Relaxed structures: Mg4SSe2Te

The Se and Te atoms of Mg4SSe2Te were arranged in different patterns on the sites that they share. All patterns used one cell of 16 atoms with 6 of these sites, and the atoms and the lattice relaxed.

Mg4SSe2Te (Fmm2), relaxed in HSE06 (VASP):
{"group": "Fmm2", "cell": {"a": 8.501, "b": 8.503, "c": 11.919}, "sites": [["Mg", "8c", 0, 0.2288, 0.3728], ["Mg", "8d", 0.2288, 0, 0.6272], ["S", "4a", 0, 0, 0.5], ["Se", "8b", 0.25, 0.25, 0.25], ["Te", "4a", 0, 0, 0]]}

Mg4SSe2Te (Fmm2), relaxed in PBEsol (GPAW):
{"group": "Fmm2", "cell": {"a": 8.488, "b": 8.491, "c": 11.883}, "sites": [["Mg", "8c", 0, 0.2286, 0.3728], ["Mg", "8d", 0.2286, 0, 0.6272], ["S", "4a", 0, 0, 0.5], ["Se", "8b", 0.25, 0.25, 0.25], ["Te", "4a", 0, 0, 0]]}

Mg4SSe2Te (Fmm2), relaxed in r2SCAN (VASP):
{"group": "Fmm2", "cell": {"a": 8.496, "b": 8.497, "c": 11.917}, "sites": [["Mg", "8c", 0, 0.2286, 0.3727], ["Mg", "8d", 0.2288, 0, 0.6273], ["S", "4a", 0, 0, 0.5], ["Se", "8b", 0.25, 0.25, 0.25], ["Te", "4a", 0, 0, 0.9999]]}

Mg4SSe2Te (Fmm2), relaxed in BLYP (VASP):
{"group": "Fmm2", "cell": {"a": 8.652, "b": 8.654, "c": 12.151}, "sites": [["Mg", "8c", 0, 0.2292, 0.3732], ["Mg", "8d", 0.2293, 0, 0.6269], ["S", "4a", 0, 0, 0.5], ["Se", "8b", 0.25, 0.25, 0.25], ["Te", "4a", 0, 0, 0.9999]]}

Mg4SSe2Te (Fmm2), relaxed in N12 (VASP):
{"group": "Fmm2", "cell": {"a": 8.435, "b": 8.44, "c": 11.803}, "sites": [["Mg", "8c", 0, 0.2274, 0.373], ["Mg", "8d", 0.228, 0, 0.6272], ["S", "4a", 0, 0, 0.5001], ["Se", "8b", 0.25, 0.25, 0.25], ["Te", "4a", 0, 0, 0.9996]]}

Mg4SSe2Te (Fmm2), relaxed in LDA (SIESTA):
{"group": "Fmm2", "cell": {"a": 8.454, "b": 8.456, "c": 11.861}, "sites": [["Mg", "8c", 0, 0.2288, 0.3729], ["Mg", "8d", 0.2289, 0, 0.6271], ["S", "4a", 0, 0, 0.5], ["Se", "8b", 0.25, 0.25, 0.25], ["Te", "4a", 0, 0, 0]]}

Mg4SSe2Te (C2), relaxed in HSE06 (VASP):
{"group": "C2", "cell": {"a": 8.499, "b": 11.934, "c": 6.01, "beta": 134.99}, "sites": [["Mg", "4c", 0.2285, 0.3837, 0.4835], ["Mg", "4c", 0.2449, 0.1163, 0.9734], ["S", "2a", 0, 0.5, 0], ["Se", "2a", 0, 0, 0], ["Se", "2b", 0, 0.25, 0.5], ["Te", "2b", 0, 0.75, 0.5]]}

Mg4SSe2Te (C2), relaxed in PBEsol (GPAW):
{"group": "C2", "cell": {"a": 8.488, "b": 11.893, "c": 6.002, "beta": 134.99}, "sites": [["Mg", "4c", 0.2283, 0.3839, 0.4833], ["Mg", "4c", 0.245, 0.1161, 0.9733], ["S", "2a", 0, 0.5, 0], ["Se", "2a", 0, 0, 0], ["Se", "2b", 0, 0.25, 0.5], ["Te", "2b", 0, 0.75, 0.5]]}

Mg4SSe2Te (C2), relaxed in r2SCAN (VASP):
{"group": "C2", "cell": {"a": 8.496, "b": 11.925, "c": 6.007, "beta": 134.99}, "sites": [["Mg", "4c", 0.2284, 0.3837, 0.9731], ["Mg", "4c", 0.2447, 0.1162, 0.5164], ["S", "2a", 0, 0.5, 0], ["Se", "2a", 0, 0, 0], ["Se", "2b", 0, 0.25, 0.5], ["Te", "2b", 0, 0.75, 0.5]]}

Mg4SSe2Te (C2), relaxed in BLYP (VASP):
{"group": "C2", "cell": {"a": 8.647, "b": 12.173, "c": 6.115, "beta": 135.0}, "sites": [["Mg", "4c", 0.2289, 0.3834, 0.9746], ["Mg", "4c", 0.2457, 0.1166, 0.5168], ["S", "2a", 0, 0.5, 0], ["Se", "2a", 0, 0, 0], ["Se", "2b", 0, 0.25, 0.5], ["Te", "2b", 0, 0.75, 0.5]]}

Mg4SSe2Te (Aem2), relaxed in PBEsol (GPAW):
{"group": "Aem2", "cell": {"a": 8.502, "b": 8.482, "c": 11.878}, "sites": [["Mg", "4c", 0.0082, 0.25, 0.1454], ["Mg", "4c", 0.4915, 0.25, 0.1232], ["Mg", "8d", 0.2651, 0.0082, 0.3662], ["S", "4c", 0.26, 0.25, 0.2498], ["Se", "4b", 0.5, 0, 0.0006], ["Se", "4c", 0.2599, 0.25, 0.7497], ["Te", "4a", 0, 0, 0.4991]]}

Mg4SSe2Te (Aem2), relaxed in r2SCAN (VASP):
{"group": "Aem2", "cell": {"a": 8.51, "b": 8.491, "c": 11.906}, "sites": [["Mg", "4c", 0.0081, 0.25, 0.1453], ["Mg", "4c", 0.4918, 0.25, 0.1232], ["Mg", "8d", 0.2652, 0.008, 0.3662], ["S", "4c", 0.26, 0.25, 0.2498], ["Se", "4b", 0.5, 0, 0.0004], ["Se", "4c", 0.2599, 0.25, 0.7497], ["Te", "4a", 0, 0, 0.4992]]}

Mg4SSe2Te (Aem2), relaxed in BLYP (VASP):
{"group": "Aem2", "cell": {"a": 8.657, "b": 8.642, "c": 12.166}, "sites": [["Mg", "4c", 0.0089, 0.25, 0.1437], ["Mg", "4c", 0.4921, 0.25, 0.1239], ["Mg", "8d", 0.2646, 0.0083, 0.3666], ["S", "4c", 0.2595, 0.25, 0.2499], ["Se", "4b", 0.5, 0, 0.0002], ["Se", "4c", 0.2587, 0.25, 0.7498], ["Te", "4a", 0, 0, 0.4994]]}

Mg4SSe2Te (Aem2), relaxed in N12 (VASP):
{"group": "Aem2", "cell": {"a": 8.444, "b": 8.431, "c": 11.805}, "sites": [["Mg", "4c", 0.0095, 0.25, 0.1467], ["Mg", "4c", 0.4916, 0.25, 0.1225], ["Mg", "8d", 0.265, 0.0092, 0.3657], ["S", "4c", 0.261, 0.25, 0.2497], ["Se", "4b", 0.5, 0, 0.5], ["Se", "4c", 0.2596, 0.25, 0.7499], ["Te", "4a", 0, 0, 0.4999]]}

Mg4SSe2Te (Ama2), relaxed in PBEsol (GPAW):
{"group": "Ama2", "cell": {"a": 8.481, "b": 8.485, "c": 11.925}, "sites": [["Mg", "4b", 0.25, 0.0078, 0.3591], ["Mg", "4b", 0.25, 0.4912, 0.3731], ["Mg", "8c", 0.0083, 0.2383, 0.1338], ["S", "4b", 0.25, 0.2522, 0.2498], ["Se", "4a", 0, 0, 0.9996], ["Se", "4b", 0.25, 0.247, 0.7498], ["Te", "4a", 0, 0, 0.5009]]}

Mg4SSe2Te (Ama2), relaxed in r2SCAN (VASP):
{"group": "Ama2", "cell": {"a": 8.49, "b": 8.496, "c": 11.954}, "sites": [["Mg", "4b", 0.25, 0.008, 0.3594], ["Mg", "4b", 0.25, 0.4917, 0.3729], ["Mg", "8c", 0.0081, 0.2383, 0.1337], ["S", "4b", 0.25, 0.2518, 0.2498], ["Se", "4a", 0, 0, 0.9997], ["Se", "4b", 0.25, 0.2479, 0.7498], ["Te", "4a", 0, 0, 0.501]]}

Mg4SSe2Te (Ama2), relaxed in BLYP (VASP):
{"group": "Ama2", "cell": {"a": 8.645, "b": 8.65, "c": 12.198}, "sites": [["Mg", "4b", 0.25, 0.0082, 0.3602], ["Mg", "4b", 0.25, 0.4916, 0.3728], ["Mg", "8c", 0.0084, 0.2391, 0.1334], ["S", "4b", 0.25, 0.251, 0.2498], ["Se", "4a", 0, 0, 0.9999], ["Se", "4b", 0.25, 0.2486, 0.7498], ["Te", "4a", 0, 0, 0.5007]]}

Mg4SSe2Te (Ama2), relaxed in N12 (VASP):
{"group": "Ama2", "cell": {"a": 8.425, "b": 8.433, "c": 11.857}, "sites": [["Mg", "4b", 0.25, 0.0076, 0.3603], ["Mg", "4b", 0.25, 0.4883, 0.3715], ["Mg", "8c", 0.0085, 0.2365, 0.1339], ["S", "4b", 0.25, 0.2494, 0.2495], ["Se", "4a", 0, 0, 0.9983], ["Se", "4b", 0.25, 0.2475, 0.7501], ["Te", "4a", 0, 0, 0.5024]]}

Mg4SSe2Te (Ama2), relaxed in LDA (SIESTA):
{"group": "Ama2", "cell": {"a": 8.456, "b": 8.459, "c": 11.88}, "sites": [["Mg", "4b", 0.25, 0.0081, 0.3596], ["Mg", "4b", 0.25, 0.4916, 0.3732], ["Mg", "8c", 0.0083, 0.2387, 0.1336], ["S", "4b", 0.25, 0.2525, 0.2498], ["Se", "4a", 0, 0, 0.9997], ["Se", "4b", 0.25, 0.2474, 0.7498], ["Te", "4a", 0, 0, 0.5008]]}
